Computed properties of HfMoCo2Si2 (Pmc21)

HfMoCo2Si2 was built from HfWCo2Si2 (Pmc21; itself made from VCoSi by substitution) by replacing W by Mo.

Method
PBE: plane-wave DFT (VASP), gave the structure
SevenNet-0: machine-learned potential, relaxed for itself

Computing times, on virtual CPUs of a shared server
Method | k-points | One run
PBE (VASP) | 8×4×5 | 3.1 min on 4 CPUs
TPSS (VASP) | 8×4×5 | 6.1 min on 6 CPUs
SevenNet-0 | n/a | under 1 s on 1 CPU
One run is the wall time to compute the 12-atom cell from scratch, at fixed geometry with those k-points, plus any analysis of its bands, orbitals and charges, which differs between methods.

The density of states is a broadened average over interpolated bands, and can be 20% or more from the value at the Fermi level itself. The properties listed below are for a state with no moment on Co.

Structure
Orthorhombic, Pmc21 (No. 26), with a = 3.688 Å, b = 7.049 Å, c = 6.217 Å
Si 2b (1/2, 0.352, 0.225), 2a (0, 0.121, 0.777)
Co 2b (1/2, 0.687, 0.355), 2a (0, 0.187, 0.140)
Hf 2a (0, 0.571, 0.023)
Mo 2b (1/2, 0.065, 0.481)

Properties
Formation energy (eV/atom): PBE gives −0.703, SevenNet-0 gives −0.749
Volume per atom (Å³): PBE gives 13.47, SevenNet-0 gives 13.57
Bulk modulus (GPa): SevenNet-0 gives 223
Density of states within 0.4 eV of E_F (states/eV per atom): PBE gives 0.58

It has no band gap in PBE, and the states at the Fermi level are mainly Co d and Mo d.

Stability
At 0 K, SevenNet-0 finds no imaginary vibration in a supercell of 48 atoms.